Relaxed structures: GeSn5N8

A uniaxial stress strained GeSn5N8 along [001]. Positive strain is tensile. The atoms and the rest of the lattice relaxed, so that the only stress is the imposed one.

GeSn5N8 (F-43m), relaxed in SCAN (VASP):
{"group": "F-43m", "cell": {"a": 8.913}, "sites": [["Ge", "4a", 0, 0, 0], ["N", "16e", 0.1161, 0.1161, 0.6161], ["N", "16e", 0.1277, 0.1277, 0.1277], ["Sn", "4d", 0.25, 0.25, 0.75], ["Sn", "16e", 0.1246, 0.1246, 0.3754]]}

GeSn5N8 (F-43m), -3% uniaxial strain along [001], relaxed in r2SCAN (VASP):
{"group": "I-4m2", "cell": {"a": 6.368, "c": 8.65}, "sites": [["Ge", "2a", 0, 0, 0], ["N", "8i", 0, 0.2294, 0.6197], ["N", "8i", 0, 0.2577, 0.124], ["Sn", "2d", 0, 0.5, 0.75], ["Sn", "8i", 0, 0.2488, 0.3747]]}

GeSn5N8 (F-43m), -3% uniaxial strain along [001], relaxed in PBEsol (VASP):
{"group": "I-4m2", "cell": {"a": 6.369, "c": 8.649}, "sites": [["Ge", "2a", 0, 0, 0], ["N", "8i", 0, 0.2293, 0.6198], ["N", "8i", 0, 0.2576, 0.1237], ["Sn", "2d", 0, 0.5, 0.75], ["Sn", "8i", 0, 0.249, 0.3747]]}

GeSn5N8 (F-43m), -3% uniaxial strain along [001], relaxed in SCAN (VASP):
{"group": "I-4m2", "cell": {"a": 6.366, "c": 8.643}, "sites": [["Ge", "2a", 0, 0, 0], ["N", "8i", 0, 0.2292, 0.6196], ["N", "8i", 0, 0.2584, 0.1242], ["Sn", "2d", 0, 0.5, 0.75], ["Sn", "8i", 0, 0.2487, 0.3748]]}

GeSn5N8 (F-43m), -1.5% uniaxial strain along [001], relaxed in r2SCAN (VASP):
{"group": "I-4m2", "cell": {"a": 6.336, "c": 8.784}, "sites": [["Ge", "2a", 0, 0, 0], ["N", "8i", 0, 0.2309, 0.6178], ["N", "8i", 0, 0.2562, 0.1258], ["Sn", "2d", 0, 0.5, 0.75], ["Sn", "8i", 0, 0.2491, 0.375]]}

GeSn5N8 (F-43m), -1.5% uniaxial strain along [001], relaxed in PBEsol (VASP):
{"group": "I-4m2", "cell": {"a": 6.336, "c": 8.783}, "sites": [["Ge", "2a", 0, 0, 0], ["N", "8i", 0, 0.2309, 0.6179], ["N", "8i", 0, 0.2561, 0.1257], ["Sn", "2d", 0, 0.5, 0.75], ["Sn", "8i", 0, 0.2493, 0.3749]]}

GeSn5N8 (F-43m), -1.5% uniaxial strain along [001], relaxed in SCAN (VASP):
{"group": "I-4m2", "cell": {"a": 6.333, "c": 8.777}, "sites": [["Ge", "2a", 0, 0, 0], ["N", "8i", 0, 0.2308, 0.6178], ["N", "8i", 0, 0.2568, 0.1261], ["Sn", "2d", 0, 0.5, 0.75], ["Sn", "8i", 0, 0.249, 0.375]]}

GeSn5N8 (F-43m), +1.5% uniaxial strain along [001], relaxed in r2SCAN (VASP):
{"group": "I-4m2", "cell": {"a": 6.277, "c": 9.051}, "sites": [["Ge", "2a", 0, 0, 0], ["N", "8i", 0, 0.2337, 0.6148], ["N", "8i", 0, 0.2537, 0.1288], ["Sn", "2d", 0, 0.5, 0.75], ["Sn", "8i", 0, 0.2496, 0.3757]]}

GeSn5N8 (F-43m), +1.5% uniaxial strain along [001], relaxed in PBEsol (VASP):
{"group": "I-4m2", "cell": {"a": 6.276, "c": 9.05}, "sites": [["Ge", "2a", 0, 0, 0], ["N", "8i", 0, 0.2338, 0.6147], ["N", "8i", 0, 0.2534, 0.1288], ["Sn", "2d", 0, 0.5, 0.75], ["Sn", "8i", 0, 0.2498, 0.3756]]}

GeSn5N8 (F-43m), +1.5% uniaxial strain along [001], relaxed in SCAN (VASP):
{"group": "I-4m2", "cell": {"a": 6.274, "c": 9.044}, "sites": [["Ge", "2a", 0, 0, 0], ["N", "8i", 0, 0.2336, 0.6147], ["N", "8i", 0, 0.2542, 0.1292], ["Sn", "2d", 0, 0.5, 0.75], ["Sn", "8i", 0, 0.2496, 0.3757]]}

GeSn5N8 (F-43m), +3% uniaxial strain along [001], relaxed in r2SCAN (VASP):
{"group": "I-4m2", "cell": {"a": 6.251, "c": 9.185}, "sites": [["Ge", "2a", 0, 0, 0], ["N", "8i", 0, 0.2349, 0.6136], ["N", "8i", 0, 0.2527, 0.1299], ["Sn", "2d", 0, 0.5, 0.75], ["Sn", "8i", 0, 0.2499, 0.3761]]}

GeSn5N8 (F-43m), +3% uniaxial strain along [001], relaxed in PBEsol (VASP):
{"group": "I-4m2", "cell": {"a": 6.249, "c": 9.184}, "sites": [["Ge", "2a", 0, 0, 0], ["N", "8i", 0, 0.2351, 0.6134], ["N", "8i", 0, 0.2522, 0.1299], ["Sn", "2d", 0, 0.5, 0.75], ["Sn", "8i", 0, 0.2501, 0.3759]]}

GeSn5N8 (F-43m), +3% uniaxial strain along [001], relaxed in SCAN (VASP):
{"group": "I-4m2", "cell": {"a": 6.246, "c": 9.178}, "sites": [["Ge", "2a", 0, 0, 0], ["N", "8i", 0, 0.2348, 0.6134], ["N", "8i", 0, 0.2531, 0.1304], ["Sn", "2d", 0, 0.5, 0.75], ["Sn", "8i", 0, 0.2498, 0.3761]]}

GeSn5N8 (F-43m), +3% uniaxial strain along [001], other dimensions held, relaxed in r2SCAN (VASP):
{"group": "I-4m2", "cell": {"a": 6.306, "c": 9.185}, "sites": [["Ge", "2a", 0, 0, 0], ["N", "8i", 0, 0.2339, 0.6141], ["N", "8i", 0, 0.2539, 0.1295], ["Sn", "2d", 0, 0.5, 0.75], ["Sn", "8i", 0, 0.2497, 0.376]]}

GeSn5N8 (F-43m), +3% uniaxial strain along [001], other dimensions held, relaxed in PBEsol (VASP):
{"group": "I-4m2", "cell": {"a": 6.305, "c": 9.184}, "sites": [["Ge", "2a", 0, 0, 0], ["N", "8i", 0, 0.234, 0.614], ["N", "8i", 0, 0.2535, 0.1295], ["Sn", "2d", 0, 0.5, 0.75], ["Sn", "8i", 0, 0.2499, 0.3759]]}

GeSn5N8 (F-43m), +3% uniaxial strain along [001], other dimensions held, relaxed in SCAN (VASP):
{"group": "I-4m2", "cell": {"a": 6.3, "c": 9.178}, "sites": [["Ge", "2a", 0, 0, 0], ["N", "8i", 0, 0.2338, 0.614], ["N", "8i", 0, 0.2544, 0.13], ["Sn", "2d", 0, 0.5, 0.75], ["Sn", "8i", 0, 0.2496, 0.376]]}
